InGa4N2As3 (Imm2)

InGa4N2As3 was derived from InGa4P2As3 (Imm2; itself made from GaAs by substitution) by replacing P by N.

How was it computed?
r2SCAN: meta-GGA DFT (VASP), gave the structure
HSE06: hybrid DFT (VASP), at the r2SCAN geometry
PBEsol: plane-wave DFT (VASP), relaxed for itself
PET-OMat-S: machine-learned potential, relaxed for itself

Computing times, on virtual CPUs of a shared Intel Xeon server
Method | k-points | One run
r2SCAN (VASP) | 7×7×7 | 4.2 min on 4 CPUs
PBEsol (VASP) | 7×7×7 | 4.3 min on 2 CPUs
HSE06 (VASP) | 4×4×4 | 13 min on 16 CPUs
PET-OMat-S | n/a | under 1 s on 1 CPU
One run is the wall time to compute the 10-atom cell from scratch, at fixed geometry with those k-points, plus any analysis of its bands, orbitals and charges, which differs between methods.

What does the calculation predict?
Method | Band gap (eV) | Formation energy (eV/atom) | Volume per atom (Å³) | Bulk modulus (GPa)
r2SCAN | 0.00 | −0.249 | 18.41 | n/a
HSE06 | 0.29 | n/a | n/a | n/a
PBEsol | 0.00 | −0.148 | 18.32 | n/a
PET-OMat-S | n/a | −0.124 | 19.15 | 82

It has no band gap in r2SCAN.

What is known of its stability?
At 0 K, PET-OMat-S finds no imaginary vibration in a supercell of 40 atoms.

Where are the atoms?
The crystal is orthorhombic, Imm2 (No. 44), with a = 3.756 Å, b = 3.804 Å, c = 25.765 Å. Its sites are N 2b (1/2, 0, 0.2268), 2b (0, 1/2, 0.1629); Ga 2a (0, 0, 0.0109), 2a (0, 0, 0.3956), 2a (0, 0, 0.1944), 2a (0, 0, 0.6257); As 2b (0, 1/2, 0.3396), 2b (1/2, 0, 0.0686), 2b (1/2, 0, 0.4539); In 2a (0, 0, 0.7716). In has 2 As at 2.57 and 2 N at 2.22 Å.